Trigonal PbSi4C3Ge2 from first principles

This crystal was derived from SnSi4C3Ge2 (P3m1; itself made from SiC by substitution) by replacing Sn by Pb.

Method
rev-vdW-DF2: plane-wave DFT (VASP), gave the structure

Computing times, on virtual CPUs of a shared server
Method | k-points | One run
rev-vdW-DF2 (VASP) | 11×11×2 | not given
rSCAN (GPAW) | 11×11×2 | 3 min on 4 CPUs
One run is the wall time to compute the 10-atom cell from scratch, at fixed geometry with those k-points, plus any analysis of its bands, orbitals and charges, which differs between methods.

A machine-learned potential finds that this structure, once disturbed, distorts and gains at least 52 meV per atom. The density of states is a broadened average over interpolated bands, and can be 20% or more from the value at the Fermi level itself. The formation energy's elemental references include diamond-cubic C.

Structure
data_PbSi4C3Ge2
_symmetry_space_group_name_H-M 'P3m1'
_symmetry_Int_Tables_number 156
_cell_length_a 3.171
_cell_length_b 3.171
_cell_length_c 17.629
_cell_angle_alpha 90
_cell_angle_beta 90
_cell_angle_gamma 120
loop_
_atom_site_label
_atom_site_fract_x
_atom_site_fract_y
_atom_site_fract_z
C1 0 0 0.9113
C2 0 0 0.6283
C3 0.3333 0.6667 0.7688
Si1 0 0 0.7998
Si2 0.3333 0.6667 0.9423
Si3 0.6667 0.3333 0.1668
Si4 0.3333 0.6667 0.657
Ge1 0.6667 0.3333 0.3046
Ge2 0.3333 0.6667 0.0808
Pb1 0 0 0.4903

Properties
Property | rev-vdW-DF2
Formation energy (eV/atom) | 0.130
Volume per atom (Å³) | 15.35
Density of states at E_F (states/eV per atom) | 0.15

It has no band gap in rev-vdW-DF2, and the states at the Fermi level are mainly Ge p and Si p.

Stability
In rev-vdW-DF2 it is unstable against its elements.